Computed properties of HgMg3S2Se2 (P3m1)

This crystal was modelled from HgZn3S2Se2 (P3m1; itself made from ZnS by substitution) by replacing Zn by Mg.

Method
VASP relaxed the cell in PBEsol, with PBE PAW potentials (Mg, S, Se, Hg), a 450 eV cutoff, Gaussian smearing of 0.02 eV. That geometry also served for the hybrid HSE06 (VASP). A copy was also relaxed with the machine-learned potential MACE-MPA-0.

Computing times, on virtual CPUs of a shared server
Method | k-points | One run
PBEsol (VASP) | 8×8×2 | not given
r2SCAN+D3(BJ) (GPAW) | 8×8×2 | 7.7 min on 8 CPUs
HSE06 (VASP) | 4×4×1 | not given
MACE-MPA-0 | n/a | under 1 s on 1 CPU
One run is the wall time to compute the 8-atom cell from scratch, at fixed geometry with those k-points, plus any analysis of its bands, orbitals and charges, which differs between methods.

Spin-orbit coupling is left out of the properties listed below, though the crystal holds Hg. The formation energy's elemental references include the S8 molecule.

Structure
data_HgMg3S2Se2
_symmetry_space_group_name_H-M 'P3m1'
_symmetry_Int_Tables_number 156
_cell_length_a 4.153
_cell_length_b 4.153
_cell_length_c 13.406
_cell_angle_alpha 90
_cell_angle_beta 90
_cell_angle_gamma 120
loop_
_atom_site_label
_atom_site_fract_x
_atom_site_fract_y
_atom_site_fract_z
S1 0 0 0.942
S2 0.3333 0.6667 0.6876
Mg1 0.6667 0.3333 0.2489
Mg2 0.3333 0.6667 0.505
Mg3 0.3333 0.6667 0.9907
Se1 0.6667 0.3333 0.4407
Se2 0.3333 0.6667 0.183
Hg1 0 0 0.7519

Stability
At 0 K, PBEsol finds no imaginary vibration at the zone centre.

Properties
Band gap (eV): PBEsol gives 1.13, HSE06 gives 2.20
Formation energy (eV/atom): PBEsol gives −1.000, MACE-MPA-0 gives −1.017
Volume per atom (Å³): PBEsol gives 25.03, MACE-MPA-0 gives 26.22
Bulk modulus (GPa): PBEsol gives 53, MACE-MPA-0 gives 49

In PBEsol the gap is direct; the valence edge is mainly S p and Hg d; the conduction edge is mainly Hg s and S s. Local-orbital PBE+D4 in the program CP2K has no result, as it failed a test of convergence.